Relaxed structures: Hf8CN4

In Hf8CN4, one N atom in 8 (site 2 of 2) was replaced by O, S or As. All runs used one cell of 26 atoms, in which the atoms and the lattice relaxed.

Hf8CN4 (R-3m), relaxed in r2SCAN:
{"group": "R-3m", "cell": {"a": 6.413, "c": 15.785}, "sites": [["C", "3a", 0, 0, 0], ["Hf", "6c", 0, 0, 0.246], ["Hf", "18h", 0.0031, 0.5015, 0.7519], ["N", "3b", 0, 0, 0.5], ["N", "9d", 0, 0.5, 0.5]]}

Hf8CN4 (R-3m), relaxed in PBEsol:
{"group": "R-3m", "cell": {"a": 6.379, "c": 15.66}, "sites": [["C", "3a", 0, 0, 0], ["Hf", "6c", 0, 0, 0.2465], ["Hf", "18h", 0.0038, 0.5019, 0.7524], ["N", "3b", 0, 0, 0.5], ["N", "9d", 0, 0.5, 0.5]]}

Hf8CN4 (R-3m), relaxed in HSE06:
{"group": "R-3m", "cell": {"a": 6.417, "c": 15.783}, "sites": [["C", "3a", 0, 0, 0], ["Hf", "6c", 0, 0, 0.2449], ["Hf", "18h", 0.0034, 0.5017, 0.7521], ["N", "3b", 0, 0, 0.5], ["N", "9d", 0, 0.5, 0.5]]}

O substituting for N (site 2 of 2) in Hf8CN4 (R-3m), 1 in 8, relaxed in r2SCAN:
{"group": "C2/m", "cell": {"a": 11.107, "b": 6.402, "c": 11.187, "beta": 109.68}, "sites": [["C", "4i", 0.2491, 0.5, 0.7494], ["Hf", "4i", 0.1257, 0.5, 0.876], ["Hf", "4i", 0.1264, 0, 0.3768], ["Hf", "4i", 0.127, 0, 0.8828], ["Hf", "4i", 0.129, 0.5, 0.3814], ["Hf", "8j", 0.1256, 0.2483, 0.1225], ["Hf", "8j", 0.1269, 0.246, 0.6255], ["N", "2a", 0, 0, 0], ["N", "2b", 0, 0.5, 0], ["N", "2c", 0, 0, 0.5], ["N", "4e", 0.25, 0.25, 0], ["N", "4f", 0.25, 0.25, 0.5], ["O", "2d", 0, 0.5, 0.5]]}

O substituting for N (site 2 of 2) in Hf8CN4 (R-3m), 1 in 8, relaxed in PBEsol:
{"group": "C2/m", "cell": {"a": 11.055, "b": 6.373, "c": 11.08, "beta": 109.67}, "sites": [["C", "4i", 0.2492, 0.5, 0.7495], ["Hf", "4i", 0.1267, 0, 0.8815], ["Hf", "4i", 0.1268, 0.5, 0.8772], ["Hf", "4i", 0.1274, 0, 0.3779], ["Hf", "4i", 0.1286, 0.5, 0.3799], ["Hf", "8j", 0.1253, 0.2476, 0.1217], ["Hf", "8j", 0.1266, 0.2479, 0.6238], ["N", "2a", 0, 0, 0], ["N", "2b", 0, 0.5, 0], ["N", "2c", 0, 0, 0.5], ["N", "4e", 0.25, 0.25, 0], ["N", "4f", 0.25, 0.25, 0.5], ["O", "2d", 0, 0.5, 0.5]]}

O substituting for N (site 2 of 2) in Hf8CN4 (R-3m), 1 in 8, relaxed in HSE06:
{"group": "C2/m", "cell": {"a": 11.117, "b": 6.406, "c": 11.181, "beta": 109.65}, "sites": [["C", "4i", 0.2491, 0.5, 0.7493], ["Hf", "4i", 0.126, 0.5, 0.8763], ["Hf", "4i", 0.1265, 0, 0.3771], ["Hf", "4i", 0.1278, 0, 0.8846], ["Hf", "4i", 0.13, 0.5, 0.3837], ["Hf", "8j", 0.1255, 0.248, 0.1222], ["Hf", "8j", 0.1267, 0.2461, 0.6252], ["N", "2a", 0, 0, 0], ["N", "2b", 0, 0.5, 0], ["N", "2c", 0, 0, 0.5], ["N", "4e", 0.25, 0.25, 0], ["N", "4f", 0.25, 0.25, 0.5], ["O", "2d", 0, 0.5, 0.5]]}

S substituting for N (site 2 of 2) in Hf8CN4 (R-3m), 1 in 8, relaxed in r2SCAN:
{"group": "C2/m", "cell": {"a": 11.251, "b": 6.469, "c": 11.219, "beta": 109.14}, "sites": [["C", "4i", 0.2491, 0, 0.2475], ["Hf", "4i", 0.1266, 0, 0.3767], ["Hf", "4i", 0.1279, 0, 0.8841], ["Hf", "4i", 0.1295, 0.5, 0.8801], ["Hf", "4i", 0.137, 0.5, 0.3758], ["Hf", "8j", 0.1229, 0.2465, 0.1208], ["Hf", "8j", 0.1343, 0.2373, 0.6313], ["N", "2a", 0, 0, 0], ["N", "2b", 0, 0.5, 0], ["N", "2c", 0, 0, 0.5], ["N", "4e", 0.25, 0.25, 0], ["N", "4f", 0.25, 0.25, 0.5], ["S", "2d", 0, 0.5, 0.5]]}

S substituting for N (site 2 of 2) in Hf8CN4 (R-3m), 1 in 8, relaxed in PBEsol:
{"group": "C2/m", "cell": {"a": 11.192, "b": 6.438, "c": 11.122, "beta": 109.23}, "sites": [["C", "4i", 0.2488, 0, 0.2477], ["Hf", "4i", 0.1274, 0, 0.378], ["Hf", "4i", 0.1278, 0, 0.8833], ["Hf", "4i", 0.1298, 0.5, 0.8804], ["Hf", "4i", 0.1361, 0.5, 0.375], ["Hf", "8j", 0.1231, 0.2459, 0.1199], ["Hf", "8j", 0.134, 0.2386, 0.6301], ["N", "2a", 0, 0, 0], ["N", "2b", 0, 0.5, 0], ["N", "2c", 0, 0, 0.5], ["N", "4e", 0.25, 0.25, 0], ["N", "4f", 0.25, 0.25, 0.5], ["S", "2d", 0, 0.5, 0.5]]}

S substituting for N (site 2 of 2) in Hf8CN4 (R-3m), 1 in 8, relaxed in HSE06:
{"group": "C2/m", "cell": {"a": 11.264, "b": 6.465, "c": 11.231, "beta": 109.26}, "sites": [["C", "4i", 0.249, 0, 0.2475], ["Hf", "4i", 0.1263, 0, 0.3764], ["Hf", "4i", 0.1284, 0, 0.8859], ["Hf", "4i", 0.1294, 0.5, 0.8799], ["Hf", "4i", 0.1376, 0.5, 0.3779], ["Hf", "8j", 0.123, 0.2463, 0.1205], ["Hf", "8j", 0.1344, 0.2376, 0.6308], ["N", "2a", 0, 0, 0], ["N", "2b", 0, 0.5, 0], ["N", "2c", 0, 0, 0.5], ["N", "4e", 0.25, 0.25, 0], ["N", "4f", 0.25, 0.25, 0.5], ["S", "2d", 0, 0.5, 0.5]]}

As substituting for N (site 2 of 2) in Hf8CN4 (R-3m), 1 in 8, relaxed in r2SCAN:
{"group": "C2/m", "cell": {"a": 11.328, "b": 6.508, "c": 11.224, "beta": 108.8}, "sites": [["As", "2d", 0, 0.5, 0.5], ["C", "4i", 0.2478, 0, 0.2467], ["Hf", "4i", 0.1274, 0, 0.3781], ["Hf", "4i", 0.1289, 0, 0.8849], ["Hf", "4i", 0.131, 0.5, 0.8809], ["Hf", "4i", 0.1409, 0.5, 0.3727], ["Hf", "8j", 0.1217, 0.2458, 0.1199], ["Hf", "8j", 0.1375, 0.2345, 0.6335], ["N", "2a", 0, 0, 0], ["N", "2b", 0, 0.5, 0], ["N", "2c", 0, 0, 0.5], ["N", "4e", 0.25, 0.25, 0], ["N", "4f", 0.25, 0.25, 0.5]]}

As substituting for N (site 2 of 2) in Hf8CN4 (R-3m), 1 in 8, relaxed in PBEsol:
{"group": "C2/m", "cell": {"a": 11.266, "b": 6.472, "c": 11.139, "beta": 108.96}, "sites": [["As", "2d", 0, 0.5, 0.5], ["C", "4i", 0.2477, 0, 0.2469], ["Hf", "4i", 0.1281, 0, 0.3792], ["Hf", "4i", 0.1286, 0, 0.8841], ["Hf", "4i", 0.131, 0.5, 0.881], ["Hf", "4i", 0.1399, 0.5, 0.3717], ["Hf", "8j", 0.122, 0.2452, 0.1189], ["Hf", "8j", 0.1375, 0.235, 0.6328], ["N", "2a", 0, 0, 0], ["N", "2b", 0, 0.5, 0], ["N", "2c", 0, 0, 0.5], ["N", "4e", 0.25, 0.25, 0], ["N", "4f", 0.25, 0.25, 0.5]]}

As substituting for N (site 2 of 2) in Hf8CN4 (R-3m), 1 in 8, relaxed in HSE06:
{"group": "C2/m", "cell": {"a": 11.34, "b": 6.504, "c": 11.238, "beta": 108.86}, "sites": [["As", "2d", 0, 0.5, 0.5], ["C", "4i", 0.2478, 0, 0.2467], ["Hf", "4i", 0.1273, 0, 0.378], ["Hf", "4i", 0.1294, 0, 0.8867], ["Hf", "4i", 0.1309, 0.5, 0.8808], ["Hf", "4i", 0.1415, 0.5, 0.3745], ["Hf", "8j", 0.1218, 0.2457, 0.1196], ["Hf", "8j", 0.1378, 0.2349, 0.6331], ["N", "2a", 0, 0, 0], ["N", "2b", 0, 0.5, 0], ["N", "2c", 0, 0, 0.5], ["N", "4e", 0.25, 0.25, 0], ["N", "4f", 0.25, 0.25, 0.5]]}
